Relaxed structures: Hg5O4Cl2

One point defect at a time was put into Hg5O4Cl2: Hg vacancy (site 1 of 3); Hg vacancy (site 3 of 3); O interstitial. The perfect cell has 44 atoms. Its lattice was held, and the atoms relaxed.

Hg5O4Cl2 (Ibam), relaxed in r2SCAN:
{"group": "Ibam", "cell": {"a": 6.153, "b": 11.782, "c": 11.668}, "sites": [["Cl", "8j", 0.2306, 0.3933, 0.5], ["Hg", "4a", 0, 0, 0.25], ["Hg", "8g", 0, 0.3429, 0.25], ["Hg", "8j", 0.2135, 0.1418, 0.5], ["O", "16k", 0.2002, 0.1459, 0.3233]]}

Hg5O4Cl2 (Ibam), relaxed in PBEsol:
{"group": "Ibam", "cell": {"a": 6.08, "b": 11.631, "c": 11.701}, "sites": [["Cl", "8j", 0.2288, 0.3928, 0], ["Hg", "4a", 0, 0, 0.25], ["Hg", "8g", 0, 0.3429, 0.25], ["Hg", "8j", 0.2136, 0.1409, 0], ["O", "16k", 0.1982, 0.1471, 0.1762]]}

Hg5O4Cl2 (Ibam), relaxed in r2SCAN+D4:
{"group": "Ibam", "cell": {"a": 6.124, "b": 11.712, "c": 11.652}, "sites": [["Cl", "8j", 0.2293, 0.3938, 0.5], ["Hg", "4a", 0, 0, 0.25], ["Hg", "8g", 0, 0.3428, 0.25], ["Hg", "8j", 0.2128, 0.1424, 0.5], ["O", "16k", 0.1991, 0.1465, 0.3233]]}

A neutral Hg vacancy (site 1 of 3) in Hg5O4Cl2 (Ibam), 44-atom cell, spin-polarized, relaxed in r2SCAN:
{"group": "C2", "cell": {"a": 13.292, "b": 11.668, "c": 12.307, "beta": 117.58}, "sites": [["Cl", "4c", 0.0984, 0.4853, 0.9123], ["Cl", "4c", 0.1024, 0.9936, 0.6805], ["Cl", "4c", 0.1113, 0.0098, 0.1977], ["Cl", "4c", 0.1114, 0.4975, 0.4248], ["Hg", "2a", 0, 0.2594, 0], ["Hg", "2b", 0, 0.2611, 0.5], ["Hg", "2b", 0, 0.7609, 0.5], ["Hg", "4c", 0.1383, 0.5025, 0.6805], ["Hg", "4c", 0.1404, 0.0008, 0.4591], ["Hg", "4c", 0.1435, 0.9969, 0.9685], ["Hg", "4c", 0.1453, 0.5019, 0.1778], ["Hg", "4c", 0.1559, 0.2507, 0.326], ["Hg", "4c", 0.1567, 0.7521, 0.8332], ["Hg", "4c", 0.1608, 0.7475, 0.3288], ["Hg", "4c", 0.1655, 0.2452, 0.8319], ["O", "4c", 0.1394, 0.6787, 0.6763], ["O", "4c", 0.1418, 0.171, 0.9704], ["O", "4c", 0.1436, 0.3261, 0.6727], ["O", "4c", 0.1436, 0.1777, 0.4694], ["O", "4c", 0.144, 0.8229, 0.4687], ["O", "4c", 0.1456, 0.325, 0.1713], ["O", "4c", 0.1607, 0.8256, 0.982], ["O", "4c", 0.1641, 0.6736, 0.1833]]}

A neutral Hg vacancy (site 1 of 3) in Hg5O4Cl2 (Ibam), 44-atom cell, spin-polarized, relaxed in PBEsol (doubtful):
{"group": "C2", "cell": {"a": 13.125, "b": 11.701, "c": 12.161, "beta": 117.6}, "sites": [["Cl", "4c", 0.0997, 0.486, 0.9097], ["Cl", "4c", 0.1015, 0.9946, 0.678], ["Cl", "4c", 0.114, 0.0106, 0.2019], ["Cl", "4c", 0.114, 0.4977, 0.4263], ["Hg", "2a", 0, 0.251, 0], ["Hg", "2b", 0, 0.2629, 0.5], ["Hg", "2b", 0, 0.7636, 0.5], ["Hg", "4c", 0.136, 0.5028, 0.6808], ["Hg", "4c", 0.1394, 0.0015, 0.4566], ["Hg", "4c", 0.1432, 0.9956, 0.9685], ["Hg", "4c", 0.1448, 0.5012, 0.1771], ["Hg", "4c", 0.1539, 0.7522, 0.8326], ["Hg", "4c", 0.1566, 0.2518, 0.3259], ["Hg", "4c", 0.1601, 0.7463, 0.3275], ["Hg", "4c", 0.1666, 0.246, 0.8343], ["O", "4c", 0.1389, 0.6784, 0.6755], ["O", "4c", 0.1444, 0.1693, 0.9745], ["O", "4c", 0.1444, 0.327, 0.6732], ["O", "4c", 0.1448, 0.1779, 0.4703], ["O", "4c", 0.145, 0.8239, 0.4688], ["O", "4c", 0.1475, 0.326, 0.1706], ["O", "4c", 0.1566, 0.8252, 0.9819], ["O", "4c", 0.162, 0.672, 0.1806]]}

A neutral Hg vacancy (site 3 of 3) in Hg5O4Cl2 (Ibam), 44-atom cell, spin-polarized, relaxed in r2SCAN:
43
Lattice="-3.0766 5.8908 5.8342 3.0766 -5.8908 5.8342 12.3065 0 0" pbc="T T T"
O 1.245 -1.704 2.052
O 7.373 -1.693 2.054
O 4.907 1.706 2.065
O 11.073 1.671 2.06
Hg 9.245 -1.795 2.839
Hg 3.108 -1.932 2.858
Hg 3.045 1.783 2.873
Hg 9.24 1.839 2.898
Hg 6.135 0.015 3.021
Hg 0.059 0.034 3.307
O 1.192 1.716 3.617
O 11.091 -1.631 3.729
O 4.934 -1.712 3.778
O 7.399 1.741 3.756
Cl 4.752 -4.596 5.834
Cl 10.908 -4.506 5.834
Hg 7.9 -4.276 5.834
Hg 14.108 -4.268 5.834
Hg 4.817 -1.663 5.834
Hg 10.938 -1.65 5.834
Cl 1.586 -1.354 5.834
Cl 7.887 -1.279 5.834
Cl 4.624 1.246 5.834
Cl 10.609 1.254 5.834
Hg 7.496 1.694 5.834
Hg -1.76 4.245 5.834
Hg 4.298 4.197 5.834
Cl 1.381 4.608 5.834
Cl 7.492 4.61 5.834
O 4.934 -1.712 7.891
O 11.091 -1.631 7.939
O 7.399 1.741 7.913
O 1.192 1.716 8.051
Hg 0.059 0.034 8.361
Hg 6.135 0.015 8.647
Hg 3.108 -1.932 8.811
Hg 9.245 -1.795 8.83
Hg 3.045 1.783 8.795
Hg 9.24 1.839 8.771
O 1.245 -1.704 9.617
O 7.373 -1.693 9.614
O 4.907 1.706 9.603
O 11.073 1.671 9.609

A neutral Hg vacancy (site 3 of 3) in Hg5O4Cl2 (Ibam), 44-atom cell, spin-polarized, relaxed in PBEsol:
43
Lattice="-3.0402 5.8156 5.8504 3.0402 -5.8156 5.8504 12.1609 0 0" pbc="T T T"
O 1.221 -1.705 2.03
O 7.28 -1.662 2.047
O 10.95 1.656 2.04
O 4.859 1.703 2.064
Hg 3.076 -1.981 2.829
Hg 9.149 -1.756 2.83
Hg 3.006 1.77 2.877
Hg 9.126 1.813 2.875
Hg 6.042 0.02 3.085
Hg 0.083 0.05 3.41
O 10.979 -1.619 3.746
O 1.19 1.737 3.696
O 4.881 -1.712 3.792
O 7.305 1.726 3.761
Cl 4.739 -4.508 5.85
Cl 10.764 -4.426 5.85
Hg 7.802 -4.227 5.85
Hg 13.927 -4.206 5.85
Hg 4.732 -1.645 5.85
Hg 10.781 -1.634 5.85
Cl 1.58 -1.319 5.85
Cl 7.78 -1.284 5.85
Cl 4.628 1.207 5.85
Cl 10.392 1.209 5.85
Hg 7.443 1.659 5.85
Hg -1.741 4.187 5.85
Hg 4.247 4.162 5.85
Cl 7.348 4.508 5.85
Cl 1.361 4.602 5.85
O 4.881 -1.712 7.908
O 7.305 1.726 7.94
O 10.979 -1.619 7.955
O 1.19 1.737 8.004
Hg 0.083 0.05 8.291
Hg 6.042 0.02 8.615
Hg 3.006 1.77 8.824
Hg 9.126 1.813 8.825
Hg 3.076 -1.981 8.872
Hg 9.149 -1.756 8.871
O 4.859 1.703 9.637
O 1.221 -1.705 9.671
O 7.28 -1.662 9.654
O 10.95 1.656 9.661

A neutral O interstitial in Hg5O4Cl2 (Ibam), 44-atom cell, relaxed in r2SCAN:
45
Lattice="-3.0766 5.8908 5.8342 3.0766 -5.8908 5.8342 12.3065 0 0" pbc="T T T"
O 1.754 0.627 1.066
O 1.234 -1.925 2.108
O 7.422 -1.702 2.067
O 11.082 1.717 2.071
O 4.958 1.753 2.06
Hg 6.152 0.01 2.823
Hg 3.083 -1.896 2.944
Hg 9.277 -1.819 2.916
Hg 0.105 -0.02 2.866
Hg 9.251 1.827 2.941
Hg 3.095 1.881 2.926
O 4.92 -1.673 3.79
O 11.126 -1.69 3.752
O 1.243 1.737 3.806
O 7.405 1.702 3.78
Cl 4.737 -4.505 5.429
Cl 10.89 -4.635 5.836
Hg 7.973 -4.176 5.829
Hg 11.057 -1.671 5.815
Cl 7.836 -1.273 5.839
Hg 1.315 1.682 5.85
Hg 7.49 1.65 5.834
Hg 4.442 4.232 5.83
Cl 7.587 4.609 5.836
Cl 1.482 4.684 5.824
Hg 14.007 -4.255 5.865
Hg 4.846 -1.538 5.853
Cl 1.705 -1.259 5.875
Cl 10.666 1.18 5.881
Cl 4.493 1.314 5.862
Hg -1.742 4.107 5.886
O 4.937 -1.697 7.905
O 11.134 -1.75 7.883
O 1.281 1.702 7.91
O 7.409 1.714 7.888
Hg 9.285 -1.853 8.736
Hg 0.038 -0.037 8.74
Hg 9.254 1.808 8.746
Hg 3.172 1.881 8.666
Hg 3.105 -1.868 8.79
Hg 6.198 0.004 8.823
O 7.443 -1.7 9.597
O 4.989 1.749 9.593
O 1.268 -1.746 9.668
O 11.075 1.635 9.653

A neutral O interstitial in Hg5O4Cl2 (Ibam), 44-atom cell, relaxed in PBEsol:
45
Lattice="-3.0402 5.8156 5.8504 3.0402 -5.8156 5.8504 12.1609 0 0" pbc="T T T"
O 1.757 0.605 1.054
O 1.214 -1.917 2.104
O 7.33 -1.695 2.072
O 4.91 1.746 2.063
O 10.95 1.708 2.068
Hg 0.106 -0.021 2.831
Hg 6.075 0.003 2.769
Hg 9.174 -1.796 2.936
Hg 3.056 1.858 2.936
Hg 3.047 -1.878 2.964
Hg 9.135 1.795 2.959
O 4.875 -1.663 3.813
O 11.018 -1.682 3.771
O 1.211 1.726 3.816
O 7.299 1.683 3.802
Cl 4.682 -4.413 5.454
Cl 10.762 -4.575 5.848
Hg 7.882 -4.117 5.844
Hg 10.944 -1.634 5.832
Hg 4.409 4.18 5.846
Cl 1.483 4.629 5.833
Hg 13.814 -4.207 5.88
Hg 4.792 -1.481 5.872
Cl 1.707 -1.251 5.894
Cl 7.766 -1.273 5.867
Cl 10.524 1.165 5.911
Cl 4.403 1.32 5.902
Hg 1.288 1.648 5.859
Hg 7.39 1.61 5.85
Hg -1.716 4.049 5.9
Cl 7.484 4.545 5.862
O 4.891 -1.682 7.921
O 11.026 -1.743 7.9
O 1.244 1.697 7.918
O 7.301 1.701 7.899
Hg 3.124 1.858 8.69
Hg 3.07 -1.842 8.811
Hg 9.183 -1.829 8.753
Hg 0.043 -0.033 8.78
Hg 9.137 1.778 8.762
Hg 6.122 0.003 8.89
O 7.351 -1.696 9.626
O 4.936 1.744 9.622
O 1.242 -1.744 9.702
O 10.945 1.627 9.687

A neutral O interstitial in Hg5O4Cl2 (Ibam), 44-atom cell, relaxed in r2SCAN+D4:
45
Lattice="-3.062 5.856 5.8261 3.062 -5.856 5.8261 12.2479 0 0" pbc="T T T"
O 1.752 0.635 1.063
O 1.221 -1.916 2.104
O 7.38 -1.7 2.063
O 11.039 1.714 2.07
O 4.94 1.752 2.057
Hg 6.121 0.01 2.824
Hg 3.069 -1.886 2.94
Hg 9.234 -1.811 2.912
Hg 0.107 -0.02 2.868
Hg 9.209 1.815 2.938
Hg 3.08 1.878 2.924
O 11.081 -1.69 3.747
O 4.905 -1.674 3.785
O 1.229 1.736 3.802
O 7.363 1.698 3.775
Cl 4.728 -4.492 5.404
Cl 10.847 -4.614 5.829
Hg 7.936 -4.145 5.822
Hg 11.01 -1.67 5.807
Hg 4.83 -1.541 5.846
Cl 7.806 -1.258 5.83
Cl 4.465 1.299 5.85
Hg 7.449 1.647 5.827
Hg 1.3 1.679 5.843
Hg 4.417 4.201 5.821
Cl 7.543 4.588 5.826
Cl 1.464 4.662 5.815
Hg 13.951 -4.223 5.859
Cl 1.707 -1.246 5.861
Cl 10.605 1.167 5.873
Hg -1.739 4.079 5.878
O 11.089 -1.75 7.871
O 4.919 -1.696 7.894
O 1.266 1.7 7.9
O 7.365 1.713 7.878
Hg 9.241 -1.847 8.722
Hg 0.036 -0.037 8.73
Hg 9.207 1.797 8.738
Hg 3.156 1.876 8.651
Hg 3.088 -1.86 8.777
Hg 6.165 0.005 8.814
O 7.4 -1.696 9.583
O 11.028 1.633 9.641
O 4.971 1.749 9.581
O 1.252 -1.745 9.655
